Relaxed structures: Pt3PdGeSi3

In Pt3PdGeSi3, every Pd atom was replaced by Co or Ni. Each began in the structure of Pt3PdGeSi3, and the atoms and the lattice relaxed within its symmetry.

Pt3CoGeSi3 (Pm), relaxed in r2SCAN (VASP):
{"group": "Pm", "cell": {"a": 5.463, "b": 3.541, "c": 5.986, "beta": 90.41}, "sites": [["Co", "1b", 0.5025, 0.5, 0.6987], ["Ge", "1b", 0.3346, 0.5, 0.0686], ["Pt", "1a", 0.503, 0, 0.3269], ["Pt", "1a", 0.9898, 0, 0.1948], ["Pt", "1b", 0.9947, 0.5, 0.792], ["Si", "1a", 0.1974, 0, 0.5931], ["Si", "1a", 0.6702, 0, 0.9006], ["Si", "1b", 0.8078, 0.5, 0.4253]]}

Pt3CoGeSi3 (Pm), relaxed in PBEsol (VASP):
{"group": "Pm", "cell": {"a": 5.442, "b": 3.533, "c": 5.949, "beta": 90.42}, "sites": [["Co", "1b", 0.4996, 0.5, 0.6964], ["Ge", "1b", 0.3348, 0.5, 0.0697], ["Pt", "1a", 0.5049, 0, 0.3269], ["Pt", "1a", 0.9918, 0, 0.1937], ["Pt", "1b", 0.9917, 0.5, 0.7954], ["Si", "1a", 0.198, 0, 0.5955], ["Si", "1a", 0.6698, 0, 0.8977], ["Si", "1b", 0.8095, 0.5, 0.4247]]}

Pt3NiGeSi3 (Pm), relaxed in r2SCAN (VASP):
{"group": "Pm", "cell": {"a": 5.526, "b": 3.566, "c": 5.957, "beta": 90.05}, "sites": [["Ge", "1b", 0.3331, 0.5, 0.071], ["Ni", "1b", 0.5046, 0.5, 0.6962], ["Pt", "1a", 0.504, 0, 0.3301], ["Pt", "1a", 0.9909, 0, 0.1943], ["Pt", "1b", 0.9954, 0.5, 0.7931], ["Si", "1a", 0.1864, 0, 0.5875], ["Si", "1a", 0.6751, 0, 0.9047], ["Si", "1b", 0.8105, 0.5, 0.4231]]}

Pt3NiGeSi3 (Pm), relaxed in PBEsol (VASP):
{"group": "Pm", "cell": {"a": 5.495, "b": 3.563, "c": 5.916, "beta": 90.09}, "sites": [["Ge", "1b", 0.3339, 0.5, 0.0727], ["Ni", "1b", 0.5004, 0.5, 0.6934], ["Pt", "1a", 0.5064, 0, 0.3306], ["Pt", "1a", 0.9934, 0, 0.1929], ["Pt", "1b", 0.9921, 0.5, 0.7965], ["Si", "1a", 0.1874, 0, 0.5907], ["Si", "1a", 0.6741, 0, 0.9014], ["Si", "1b", 0.8123, 0.5, 0.4219]]}

Pt3CoGeSi3 (Pm), held on the lattice of Pt3PdGeSi3, relaxed in r2SCAN (VASP):
{"group": "Pm", "cell": {"a": 5.651, "b": 3.598, "c": 6.047, "beta": 90.38}, "sites": [["Co", "1b", 0.5114, 0.5, 0.2969], ["Ge", "1b", 0.3312, 0.5, 0.93], ["Pt", "1a", 0.5001, 0, 0.6718], ["Pt", "1a", 0.9832, 0, 0.8053], ["Pt", "1b", 0.0013, 0.5, 0.2121], ["Si", "1a", 0.1947, 0, 0.4106], ["Si", "1a", 0.6742, 0, 0.0981], ["Si", "1b", 0.804, 0.5, 0.5752]]}

Pt3CoGeSi3 (Pm), held on the lattice of Pt3PdGeSi3, relaxed in PBEsol (VASP):
{"group": "Pm", "cell": {"a": 5.615, "b": 3.592, "c": 6.003, "beta": 90.32}, "sites": [["Co", "1b", 0.5063, 0.5, 0.3004], ["Ge", "1b", 0.3307, 0.5, 0.9287], ["Pt", "1a", 0.5027, 0, 0.6727], ["Pt", "1a", 0.9863, 0, 0.8064], ["Pt", "1b", 0.9965, 0.5, 0.2081], ["Si", "1a", 0.1977, 0, 0.4062], ["Si", "1a", 0.6738, 0, 0.1015], ["Si", "1b", 0.8059, 0.5, 0.5761]]}
